Relaxed structures: HfZrAuAg

Films of HfZrAuAg with (110) faces were cut to different thicknesses. Each has the bulk's composition, and bare surfaces. The in-plane lattice was held at the bulk's, and all atoms relaxed.

HfZrAuAg (P4mm), relaxed in PBEsol:
{"group": "P4mm", "cell": {"a": 3.453, "c": 6.4}, "sites": [["Ag", "1a", 0, 0, 0.5333], ["Au", "1b", 0.5, 0.5, 0.7736], ["Hf", "1a", 0, 0, 0.9994], ["Zr", "1b", 0.5, 0.5, 0.2919]]}

HfZrAuAg (P4mm), relaxed in r2SCAN+SOC:
{"group": "P4mm", "cell": {"a": 3.481, "c": 6.452}, "sites": [["Ag", "1a", 0, 0, 0.5342], ["Au", "1b", 0.5, 0.5, 0.7746], ["Hf", "1a", 0, 0, 0.9977], ["Zr", "1b", 0.5, 0.5, 0.2916]]}

The (110) surface of HfZrAuAg (P4mm), 4.9 Å film, relaxed in r2SCAN:
8
Lattice="6.4591 0 0 0 4.9284 0 0 0 15.4417" pbc="T T F"
Ag 3.027 2.464 6.298
Au 1.457 0 6.396
Zr 4.482 0 6.664
Hf 0.088 2.464 6.702
Hf 0.088 0 8.74
Zr 4.482 2.464 8.778
Au 1.457 2.464 9.045
Ag 3.027 0 9.144

The (110) surface of HfZrAuAg (P4mm), 4.9 Å film, relaxed in PBEsol:
8
Lattice="6.4003 0 0 0 4.8834 0 0 0 15.4417" pbc="T T F"
Ag 3 2.442 6.35
Au 1.448 0 6.427
Zr 4.453 0 6.66
Hf 0.072 2.442 6.69
Hf 0.072 0 8.752
Zr 4.453 2.442 8.782
Au 1.448 2.442 9.015
Ag 3 0 9.092

The (110) surface of HfZrAuAg (P4mm), 4.9 Å film, relaxed in r2SCAN+SOC:
8
Lattice="6.4522 0 0 0 4.9225 0 0 0 15.4417" pbc="T T F"
Ag 3.023 2.461 6.303
Au 1.448 0 6.406
Zr 4.478 0 6.661
Hf 0.095 2.461 6.698
Hf 0.095 0 8.744
Zr 4.478 2.461 8.781
Au 1.448 2.461 9.036
Ag 3.023 0 9.139

The (110) surface of HfZrAuAg (P4mm), 7.3 Å film, relaxed in r2SCAN:
12
Lattice="6.4591 0 0 0 4.9284 0 0 0 17.8835" pbc="T T F"
Au 1.396 0 6.425
Ag 3.062 2.464 6.391
Zr 4.526 0 6.575
Hf 0.09 2.464 6.655
Ag 2.974 0 8.942
Hf 6.449 0 8.942
Au 1.526 2.464 8.942
Zr 4.524 2.464 8.942
Hf 0.09 2.464 11.229
Zr 4.526 0 11.309
Au 1.396 0 11.459
Ag 3.062 2.464 11.493

The (110) surface of HfZrAuAg (P4mm), 7.3 Å film, relaxed in PBEsol:
12
Lattice="6.4003 0 0 0 4.8834 0 0 0 17.8835" pbc="T T F"
Ag 3.03 2.442 6.435
Au 1.397 0 6.464
Zr 4.49 0 6.591
Hf 0.071 2.442 6.656
Ag 2.956 0 8.942
Hf 6.39 0 8.942
Au 1.506 2.442 8.942
Zr 4.487 2.442 8.942
Hf 0.071 2.442 11.228
Zr 4.49 0 11.293
Au 1.397 0 11.419
Ag 3.03 2.442 11.448

The (110) surface of HfZrAuAg (P4mm), 7.3 Å film, relaxed in r2SCAN+SOC:
12
Lattice="6.4522 0 0 0 4.9225 0 0 0 17.8835" pbc="T T F"
Au 1.392 0 6.436
Ag 3.056 2.461 6.396
Zr 4.521 0 6.571
Hf 0.097 2.461 6.656
Ag 2.972 0 8.942
Hf 6.444 0 8.942
Au 1.52 2.461 8.942
Zr 4.52 2.461 8.942
Hf 0.097 2.461 11.227
Zr 4.521 0 11.312
Au 1.392 0 11.448
Ag 3.056 2.461 11.488

The (110) surface of HfZrAuAg (P4mm), 9.8 Å film, relaxed in r2SCAN:
16
Lattice="6.4591 0 0 0 4.9284 0 0 0 20.3252" pbc="T T F"
Au 1.395 0 6.424
Ag 3.057 2.464 6.397
Zr 4.515 0 6.556
Hf 0.102 2.464 6.642
Ag 3.009 0 8.925
Hf 6.443 0 8.913
Zr 4.565 2.464 8.897
Au 1.482 2.464 8.98
Au 1.482 0 11.346
Zr 4.565 0 11.428
Ag 3.009 2.464 11.401
Hf 6.443 2.464 11.412
Hf 0.102 0 13.683
Zr 4.515 2.464 13.77
Ag 3.057 0 13.928
Au 1.395 2.464 13.901

The (110) surface of HfZrAuAg (P4mm), 9.8 Å film, relaxed in PBEsol:
16
Lattice="6.4003 0 0 0 4.8834 0 0 0 20.3252" pbc="T T F"
Ag 3.024 2.442 6.45
Au 1.393 0 6.469
Zr 4.476 0 6.585
Hf 0.083 2.442 6.653
Ag 2.988 0 8.943
Hf 6.384 0 8.922
Zr 4.527 2.442 8.91
Au 1.469 2.442 8.984
Au 1.469 0 11.341
Zr 4.527 0 11.416
Ag 2.988 2.442 11.382
Hf 6.384 2.442 11.403
Hf 0.083 0 13.672
Zr 4.476 2.442 13.74
Ag 3.024 0 13.876
Au 1.393 2.442 13.856

The (110) surface of HfZrAuAg (P4mm), 9.8 Å film, relaxed in r2SCAN+SOC:
16
Lattice="6.4522 0 0 0 4.9225 0 0 0 20.3252" pbc="T T F"
Au 1.391 0 6.436
Ag 3.052 2.461 6.403
Zr 4.514 0 6.551
Hf 0.11 2.461 6.648
Ag 3.003 0 8.921
Hf 6.439 0 8.917
Zr 4.556 2.461 8.9
Au 1.477 2.461 8.985
Au 1.477 0 11.341
Zr 4.556 0 11.425
Ag 3.003 2.461 11.404
Hf 6.439 2.461 11.408
Hf 0.11 0 13.678
Zr 4.514 2.461 13.774
Ag 3.052 0 13.923
Au 1.391 2.461 13.889

The (110) surface of HfZrAuAg (P4mm), 12.2 Å film, relaxed in r2SCAN:
20
Lattice="6.4591 0 0 0 4.9284 0 0 0 22.767" pbc="T T F"
Au 1.402 0 6.41
Ag 3.06 2.464 6.376
Zr 4.512 0 6.558
Hf 0.101 2.464 6.625
Ag 2.997 0 8.935
Hf 6.455 0 8.905
Zr 4.56 2.464 8.89
Au 1.487 2.464 8.96
Au 1.451 0 11.383
Zr 4.573 0 11.383
Ag 3.022 2.464 11.383
Hf 6.456 2.464 11.383
Ag 2.997 0 13.832
Au 1.487 2.464 13.807
Hf 6.455 0 13.862
Zr 4.56 2.464 13.877
Hf 0.101 2.464 16.142
Zr 4.512 0 16.209
Au 1.402 0 16.357
Ag 3.06 2.464 16.391

The (110) surface of HfZrAuAg (P4mm), 12.2 Å film, relaxed in PBEsol:
20
Lattice="6.4003 0 0 0 4.8834 0 0 0 22.767" pbc="T T F"
Ag 3.026 2.442 6.446
Au 1.397 0 6.467
Zr 4.479 0 6.592
Hf 0.08 2.442 6.649
Hf 6.394 0 8.927
Zr 4.52 2.442 8.915
Ag 2.975 0 8.956
Au 1.474 2.442 8.978
Au 1.447 0 11.383
Zr 4.533 0 11.383
Ag 2.997 2.442 11.383
Hf 6.394 2.442 11.383
Ag 2.975 0 13.811
Hf 6.394 0 13.84
Au 1.474 2.442 13.789
Zr 4.52 2.442 13.852
Hf 0.08 2.442 16.118
Zr 4.479 0 16.175
Au 1.397 0 16.3
Ag 3.026 2.442 16.321

The (110) surface of HfZrAuAg (P4mm), 12.2 Å film, relaxed in r2SCAN+SOC:
20
Lattice="6.4522 0 0 0 4.9225 0 0 0 22.767" pbc="T T F"
Au 1.399 0 6.422
Ag 3.055 2.461 6.378
Zr 4.51 0 6.559
Hf 0.109 2.461 6.631
Hf 0 0 8.91
Ag 2.991 0 8.936
Zr 4.554 2.461 8.891
Au 1.482 2.461 8.963
Au 1.446 0 11.383
Zr 4.565 0 11.383
Ag 3.014 2.461 11.383
Hf 6.451 2.461 11.383
Ag 2.991 0 13.831
Au 1.482 2.461 13.804
Hf 0 0 13.857
Zr 4.554 2.461 13.876
Hf 0.109 2.461 16.136
Zr 4.51 0 16.208
Au 1.399 0 16.345
Ag 3.055 2.461 16.389
